Computed properties of In4Al2AsSb5 (C2)

This crystal was derived from Ga4Al2AsSb5 (C2; itself made from GaSb by substitution) by replacing Ga by In.

Method
VASP relaxed the cell in HSE06, with PBE PAW potentials (Al, As, In_d, Sb_GW), a 450 eV cutoff, Gaussian smearing of 0.02 eV, 25% exact exchange screened at 0.2 1/Å, and energies, forces and stresses corrected to twice the k-points along each axis by r2SCAN's change. That geometry also served for SCAN (VASP). A copy was also relaxed with r2SCAN (VASP) and the machine-learned potential MACE-MPA-0.

Computing times, on virtual CPUs of a shared Intel Xeon server
Method | k-points | One run
HSE06 (VASP) | 3×3×2 | 7.7 min on 16 CPUs
r2SCAN (VASP) | 5×5×3 | 6.3 min on 4 CPUs
SCAN (VASP) | 5×5×3 | 27 min on 2 CPUs
HLE17 (VASP) | 5×5×3 | 30 min on 2 CPUs
r2SCANh (VASP) | 3×3×2 | 4.8 min on 16 CPUs
MACE-MPA-0 | n/a | under 1 s on 1 CPU
One run is the wall time to compute the 12-atom cell from scratch, at fixed geometry with those k-points, plus any analysis of its bands, orbitals and charges, which differs between methods. Semilocal runs correct the energies, forces and stresses of HSE06 (VASP) for a coarse k-mesh, and a single run's time leaves them out.

Spin-orbit coupling is left out of the properties listed below, though the crystal holds Sb. The HSE06 k-mesh is coarse, which can put its gap about 0.05 eV off.

Properties
Property | Method and value
Band gap (eV) | HSE06 gives 0.82, r2SCAN gives 0.55, SCAN gives 0.27
Formation energy (eV/atom) | HSE06 gives −0.271, r2SCAN gives −0.275, MACE-MPA-0 gives −0.155
Volume per atom (Å³) | HSE06 gives 31.74, r2SCAN gives 31.89, MACE-MPA-0 gives 32.58
Bulk modulus (GPa) | MACE-MPA-0 gives 45
Harmonic-mean electron mass (m_e) | r2SCAN gives 0.042
Harmonic-mean hole mass (m_e) | r2SCAN gives 0.09

In HSE06 the gap is direct; the valence edge is mainly Sb p; the conduction edge is mainly Sb s and In s.

Stability
At 0 K, MACE-MPA-0 finds no imaginary vibration in a supercell of 48 atoms.

Structure
Monoclinic, C2 (No. 5), with a = 14.106 Å, b = 6.333 Å, c = 8.983 Å, β = 108.4°
Al 4c (0.1577, 0.180, 0.574)
In 4c (0.1675, 0.162, 0.088), 4c (0.0025, 0.656, 0.268)
As 2b (0, 0.392, 1/2)
Sb 2a (0, 0.423, 0), 4c (0.3358, 0.430, 0.182), 4c (0.3250, 0.415, 0.648)

Al has 1 As at 2.50 and 3 Sb at 2.68 to 2.69 Å.